Hexagonal MgCu2Sn from first principles

The starting structure is that of LiCu2Sn (P6_3/mmc), with Li replaced by Mg.

Structure relaxed by PBE in the program GPAW. Relaxed separately: the machine-learned potential MACE-MPA-0.

Computing times, on virtual CPUs of a shared server
Method | k-points | One run
PBE (GPAW) | 9×9×5 | 2.4 min on 2 CPUs
SCAN (VASP) | 9×9×5 | not given
MACE-MPA-0 | n/a | under 1 s on 1 CPU
One run is the wall time to compute the 8-atom cell from scratch, at fixed geometry with those k-points, plus any analysis of its bands, orbitals and charges, which differs between methods.

The density of states is a broadened average over interpolated bands, and can be 20% or more from the value at the Fermi level itself.

Hexagonal, P63/mmc (No. 194), with a = 4.495 Å, c = 7.757 Å
Mg 2a (0, 0, 0)
Cu 4f (2/3, 1/3, 0.091)
Sn 2c (1/3, 2/3, 1/4)

Property | Method and value
Formation energy (eV/atom) | PBE gives −0.079, MACE-MPA-0 gives −0.092
Volume per atom (Å³) | PBE gives 16.96, MACE-MPA-0 gives 16.78
Bulk modulus (GPa) | MACE-MPA-0 gives 71
Density of states within 0.4 eV of E_F (states/eV per atom) | PBE gives 0.26

It has no band gap in PBE.

At 0 K, MACE-MPA-0 finds no imaginary vibration in a supercell of 32 atoms.